Magnetic moments of Lu4CoGa12 (Im-3m)

The starting structure is that of Ho4NiGa12 (Im-3m), with Ni replaced by Co, and Ho replaced by Lu.

VASP relaxed the atoms and the lattice in PBE, with PBE PAW potentials (Co, Ga_d, Lu_3), a 520 eV cutoff, Gaussian smearing of 0.1 eV and 5×5×5 k-points along the computed cell's own vectors. The spins are collinear and spin–orbit coupling is left out, so no moment has an orbital part. An atom's moment is the part within a sphere round it, so the atoms' moments needn't add up to the cell's.

Computing times, on virtual CPUs of a shared server
Method | k-points | Work | Runs | Total CPU time
PBE (VASP) | 5×5×5 | 1 cell of 17 atoms, relaxed | 2 | 41 min
A total includes any relaxation, mostly from another method's geometry, and further runs for band edges, spin states, other properties or references, whose cells and meshes can differ.

The PBE formation energy is against the pure elements, each relaxed by the same method, and has no fitted corrections. In a test on known compounds, such values lay typically 0.05 eV per atom from measured enthalpies, and over 0.18 in one case of ten. It doesn't show whether the crystal is stable against other compounds.

Net spin moment of the 17-atom cell: PBE gives 0.00 μB
Formation energy: PBE gives −0.502 eV/atom
Volume: PBE gives 17.99 Å³ per atom

In PBE the state given has no atom with a moment of 0.1 μB or more, and no gap or one of under 0.1 eV. Its spins started with sizes of 2.5 μB on Co. The crystal was relaxed from a start with parallel spins. No antiparallel start was tried, and one might keep its moments. The relaxation kept the symmetry of the atoms and their starting spins. Any distortions of under 0.02 Å were then averaged out.

The crystal is cubic (Im-3m). Its 17-atom cell in extended XYZ format, in Å:
17
Lattice="-4.2445 4.2445 4.2445 4.2445 -4.2445 4.2445 4.2445 4.2445 -4.2445" pbc="T T T"
Co 0 0 0
Ga 0 4.245 2.122
Ga 0 2.122 4.245
Ga 2.122 4.245 0
Ga 4.245 2.122 0
Ga 4.245 0 2.122
Ga 2.122 0 4.245
Ga 0 0 6.087
Ga 0 2.402 0
Ga 2.402 0 0
Ga 0 0 2.402
Ga 0 6.087 0
Ga 6.087 0 0
Lu 2.122 2.122 -2.122
Lu 2.122 -2.122 2.122
Lu -2.122 2.122 2.122
Lu 2.122 2.122 2.122

Spin moments in μB, in the same order of atoms:
PBE: 0.00 0.00 0.00 0.00 0.00 0.00 0.00 0.00 0.00 0.00 0.00 0.00 0.00 0.00 0.00 0.00 0.00